Relaxed structures: YCuSe2

Biaxial strain was applied to YCuSe2 in the (100) plane. Positive strain is tensile. Indices refer to the conventional cell of the ordered crystal (P21/c). The atoms and the rest of the lattice relaxed, so that the only stress is the imposed one.

YCuSe2 (P21/c), -3% biaxial strain in the (100) plane, relaxed in PBEsol (GPAW):
{"group": "P2_1/c", "cell": {"a": 6.672, "b": 7.008, "c": 6.768, "beta": 95.76}, "sites": [["Cu", "4e", 0.4215, 0.6626, 0.9572], ["Se", "4e", 0.073, 0.7232, 0.9969], ["Se", "4e", 0.398, 0.1053, 0.2145], ["Y", "4e", 0.2004, 0.0477, 0.8021]]}

YCuSe2 (P21/c), -1.5% biaxial strain in the (100) plane, relaxed in PBEsol (GPAW):
{"group": "P2_1/c", "cell": {"a": 6.572, "b": 7.117, "c": 6.872, "beta": 95.83}, "sites": [["Cu", "4e", 0.4255, 0.6613, 0.956], ["Se", "4e", 0.0726, 0.7229, 0.9972], ["Se", "4e", 0.3963, 0.1072, 0.2161], ["Y", "4e", 0.1986, 0.0447, 0.8017]]}

YCuSe2 (P21/c), +1.5% biaxial strain in the (100) plane, relaxed in PBEsol (GPAW):
{"group": "P2_1/c", "cell": {"a": 6.366, "b": 7.334, "c": 7.082, "beta": 95.66}, "sites": [["Cu", "4e", 0.4352, 0.6608, 0.9554], ["Se", "4e", 0.0717, 0.7229, 0.9979], ["Se", "4e", 0.3925, 0.1098, 0.2204], ["Y", "4e", 0.1924, 0.0389, 0.7986]]}

YCuSe2 (P21/c), +3% biaxial strain in the (100) plane, relaxed in PBEsol (GPAW):
{"group": "P2_1/c", "cell": {"a": 6.252, "b": 7.442, "c": 7.187, "beta": 95.27}, "sites": [["Cu", "4e", 0.4415, 0.6616, 0.9564], ["Se", "4e", 0.0715, 0.7235, 0.9982], ["Se", "4e", 0.3898, 0.1104, 0.2236], ["Y", "4e", 0.1873, 0.0356, 0.795]]}

YCuSe2 (P21/c), +3% biaxial strain in the (100) plane, other dimensions held, relaxed in PBEsol (GPAW):
{"group": "P2_1/c", "cell": {"a": 6.474, "b": 7.442, "c": 7.186, "beta": 95.99}, "sites": [["Cu", "4e", 0.4292, 0.6574, 0.9545], ["Se", "4e", 0.0695, 0.7248, 0.9965], ["Se", "4e", 0.4005, 0.1154, 0.2216], ["Y", "4e", 0.1929, 0.0376, 0.7963]]}
